Computed properties of Zr2Nb2CO3 (Cmmm)

This crystal was modelled from Zr2Nb2CN3 (Cmmm; itself made from NbN by substitution) by replacing N by O.

How was it computed?
r2SCAN: meta-GGA DFT (our DFT code), gave the structure
PBEsol: plane-wave DFT (our DFT code), relaxed for itself
MACE-MPA-0: machine-learned potential, relaxed for itself

Computing times, on virtual CPUs of a shared AMD EPYC server
Method | k-points | One run
r2SCAN (our DFT code) | 8×8×12 | 65 s on 1 CPU
r2SCAN (VASP) | 8×8×12 | not given
PBEsol (our DFT code) | 8×8×12 | 49 s on 1 CPU
r2SCAN (our DFT code, second run) | 8×8×12 | 70 s on 2 CPUs
HSE06 (our DFT code) | 7×7×10 | 62 s on 6 CPUs
HSEsol (our DFT code) | 7×7×10 | 53 s on 6 CPUs
MACE-MPA-0 | n/a | under 1 s on 1 CPU
PBEsol+DMFT (w2dynamics) | 10×8×8 | not given
One run is the wall time to compute the 8-atom cell from scratch, at fixed geometry with those k-points, plus any analysis of its bands, orbitals and charges, which differs between methods. DMFT's k-points and times are for primitive cells, which can have fewer atoms, and one run covers its bands and all the iterations of its loop.

A machine-learned potential finds that this structure, once disturbed, distorts and gains at least 88 meV per atom. The formation energy's elemental references include diamond-cubic C. The density of states is a broadened average over interpolated bands, and can be 20% or more from the value at the Fermi level itself.

What does the calculation predict?
Formation energy (eV/atom): r2SCAN gives −1.802, PBEsol gives −1.741, MACE-MPA-0 gives −1.788
Volume per atom (Å³): r2SCAN gives 11.75, PBEsol gives 11.45, MACE-MPA-0 gives 12.02
Bulk modulus (GPa): MACE-MPA-0 gives 209
Density of states at E_F (states/eV per atom): r2SCAN gives 0.36, PBEsol gives 0.38
Highest phonon at Γ (cm⁻¹): PBEsol gives 669, MACE-MPA-0 gives 582

It has no band gap in r2SCAN, and the states at the Fermi level are mainly Nb d and Zr d. It has none in HSE06 or HSEsol either. Dynamical mean-field theory (PBEsol+DMFT in w2dynamics; U = 3.1 eV and J = 0.48 eV on Nb d; a static U of 8 eV on O p) describes the paramagnet at 600 K. Such results depend on U and J, and some true Mott insulators stay metals. The paramagnet is a Fermi liquid. It has a mass enhancement of 1.1 and no large unscreened d moment.

What is known of its stability?
At 0 K, PBEsol finds it unstable, with imaginary vibration at the zone centre (down to 233i cm⁻¹).

Where are the atoms?
The crystal is orthorhombic (Cmmm). Its primitive cell in POSCAR format:
Zr2Nb2CO3
1.0
3.0448 -4.5001 0
3.0448 4.5001 0
0 0 3.4308
C O Zr Nb
1 3 2 2
Direct
0.5 0.5 0
0 0 0
0 0.5 0.5
0.5 0 0.5
0.2548 0.2548 0.5
0.7452 0.7452 0.5
0.2645 0.7355 0
0.7355 0.2645 0